Computed properties of Hf2Ru3N5 (I4/mmm)

This crystal was derived from Hf2Ti3N5 (I4/mmm; itself made from TiN by substitution) by replacing Ti by Zr, then replacing Zr by Ru.

How was it computed?
We optimised the atoms and lattice with plane-wave PBEsol in VASP, keeping the symmetry. We then ran SCAN (VASP), PBE (ABINIT) and all-electron LDA (FLEUR) on the result.

Computing times, on virtual CPUs of a shared server
Method | k-points | One run
PBEsol (VASP) | 10×10×10 | not given
PBE (ABINIT) | 10×10×10 | 54 min on 16 CPUs
LDA (FLEUR) | 10×10×10 | not given
SCAN (VASP) | 10×10×10 | not given
One run is the wall time to compute the 10-atom cell from scratch, at fixed geometry with those k-points, plus any analysis of its bands, orbitals and charges, which differs between methods.

A machine-learned potential finds that this structure, once disturbed, distorts and gains at least 103 meV per atom. The density of states is a broadened average over interpolated bands, and can be 20% or more from the value at the Fermi level itself. The spins were started parallel, and another order may lie lower.

What does the calculation predict?
Formation energy (eV/atom): PBEsol gives −0.493
Spin moment per atom (μB): PBEsol gives 0.16, SCAN gives 0.00, PBE gives 0.18, LDA gives 0.07
Volume per atom (Å³): PBEsol gives 10.29
Density of states at E_F (states/eV per atom): PBEsol gives 0.61, SCAN gives 0.87, PBE gives 0.52, LDA gives 0.83

It has no band gap in PBEsol, and the states at the Fermi level are mainly Ru d. Local-orbital LDA in the program SIESTA disagrees on the formation energy, giving −0.898 eV/atom. The machine-learned potential SevenNet-0 has no result, as it relaxes the crystal to another structure.

Where are the atoms?
The crystal is tetragonal (I4/mmm). Its primitive cell in fractional coordinates:
a, b, c = 3.069, 3.069, 11.137 Å; α, β, γ = 97.92°, 82.08°, 90°
N 0.7097 0.2903 0.5807
N 0.097 0.903 0.806
N 0.5 0.5 0
N 0.903 0.097 0.194
N 0.2903 0.7097 0.4193
Ru 0.8032 0.1968 0.3937
Ru 0.1968 0.8032 0.6063
Ru 0 0 0
Hf 0.6023 0.3977 0.7953
Hf 0.3977 0.6023 0.2047